Relaxed structures: SnSe

The amount of Nb in SnSe was varied, by putting it in place of one Sn atom in cells of 32, 16 and 8 atoms. In each cell the atoms and the lattice relaxed.

SnSe (Fm-3m), relaxed in SCAN+rVV10 (VASP):
{"group": "Fm-3m", "cell": {"a": 6.001}, "sites": [["Se", "4b", 0, 0, 0.5], ["Sn", "4a", 0, 0, 0]]}

SnSe (Fm-3m), relaxed in HSE06 (our DFT code):
{"group": "Fm-3m", "cell": {"a": 5.982}, "sites": [["Se", "4b", 0, 0, 0.5], ["Sn", "4a", 0, 0, 0]]}

Nb substituting for Sn in SnSe (Fm-3m), 6.25% Nb, spin-polarized, relaxed in r2SCAN (our DFT code):
{"group": "Im-3m", "cell": {"a": 11.981}, "sites": [["Nb", "2a", 0, 0, 0], ["Se", "8c", 0.25, 0.25, 0.25], ["Se", "12d", 0, 0.25, 0.5], ["Se", "12e", 0, 0, 0.2355], ["Sn", "6b", 0, 0, 0.5], ["Sn", "24h", 0, 0.2488, 0.2488]]}

Nb substituting for Sn in SnSe (Fm-3m), 6.25% Nb, spin-polarized, relaxed in PBEsol (our DFT code) (doubtful):
{"group": "Im-3m", "cell": {"a": 11.834}, "sites": [["Nb", "2a", 0, 0, 0], ["Se", "8c", 0.25, 0.25, 0.25], ["Se", "12d", 0, 0.25, 0.5], ["Se", "12e", 0, 0, 0.2273], ["Sn", "6b", 0, 0, 0.5], ["Sn", "24h", 0, 0.2493, 0.2493]]}

Nb substituting for Sn in SnSe (Fm-3m), 6.25% Nb, spin-polarized, relaxed in SCAN+rVV10 (VASP):
{"group": "Im-3m", "cell": {"a": 11.94}, "sites": [["Nb", "2a", 0, 0, 0], ["Se", "8c", 0.25, 0.25, 0.25], ["Se", "12d", 0, 0.25, 0.5], ["Se", "12e", 0, 0, 0.2348], ["Sn", "6b", 0, 0, 0.5], ["Sn", "24h", 0, 0.2492, 0.2492]]}

Nb substituting for Sn in SnSe (Fm-3m), 6.25% Nb, spin-polarized, relaxed in HSE06 (our DFT code):
{"group": "Im-3m", "cell": {"a": 11.964}, "sites": [["Nb", "2a", 0, 0, 0], ["Se", "8c", 0.25, 0.25, 0.25], ["Se", "12d", 0, 0.25, 0.5], ["Se", "12e", 0, 0, 0.2362], ["Sn", "6b", 0, 0, 0.5], ["Sn", "24h", 0, 0.2486, 0.2486]]}

Nb substituting for Sn in SnSe (Fm-3m), 12.5% Nb, spin-polarized, relaxed in r2SCAN (our DFT code):
{"group": "Fm-3m", "cell": {"a": 11.907}, "sites": [["Nb", "4a", 0, 0, 0], ["Se", "8c", 0.25, 0.25, 0.25], ["Se", "24e", 0, 0, 0.2382], ["Sn", "4b", 0, 0, 0.5], ["Sn", "24d", 0, 0.25, 0.25]]}

Nb substituting for Sn in SnSe (Fm-3m), 12.5% Nb, spin-polarized, relaxed in PBEsol (our DFT code):
{"group": "Fm-3m", "cell": {"a": 11.756}, "sites": [["Nb", "4a", 0, 0, 0], ["Se", "8c", 0.25, 0.25, 0.25], ["Se", "24e", 0, 0, 0.2311], ["Sn", "4b", 0, 0, 0.5], ["Sn", "24d", 0, 0.25, 0.25]]}

Nb substituting for Sn in SnSe (Fm-3m), 12.5% Nb, spin-polarized, relaxed in SCAN+rVV10 (VASP):
{"group": "Fm-3m", "cell": {"a": 11.863}, "sites": [["Nb", "4a", 0, 0, 0], ["Se", "8c", 0.25, 0.25, 0.25], ["Se", "24e", 0, 0, 0.2376], ["Sn", "4b", 0, 0, 0.5], ["Sn", "24d", 0, 0.25, 0.25]]}

Nb substituting for Sn in SnSe (Fm-3m), 25% Nb, spin-polarized, relaxed in r2SCAN (our DFT code):
{"group": "Pm-3m", "cell": {"a": 5.897}, "sites": [["Nb", "1a", 0, 0, 0], ["Se", "1b", 0.5, 0.5, 0.5], ["Se", "3d", 0, 0, 0.5], ["Sn", "3c", 0, 0.5, 0.5]]}

Nb substituting for Sn in SnSe (Fm-3m), 25% Nb, spin-polarized, relaxed in PBEsol (our DFT code):
{"group": "Pm-3m", "cell": {"a": 5.799}, "sites": [["Nb", "1a", 0, 0, 0], ["Se", "1b", 0.5, 0.5, 0.5], ["Se", "3d", 0, 0, 0.5], ["Sn", "3c", 0, 0.5, 0.5]]}

Nb substituting for Sn in SnSe (Fm-3m), 25% Nb, spin-polarized, relaxed in SCAN+rVV10 (VASP):
{"group": "Pm-3m", "cell": {"a": 5.872}, "sites": [["Nb", "1a", 0, 0, 0], ["Se", "1b", 0.5, 0.5, 0.5], ["Se", "3d", 0, 0, 0.5], ["Sn", "3c", 0, 0.5, 0.5]]}
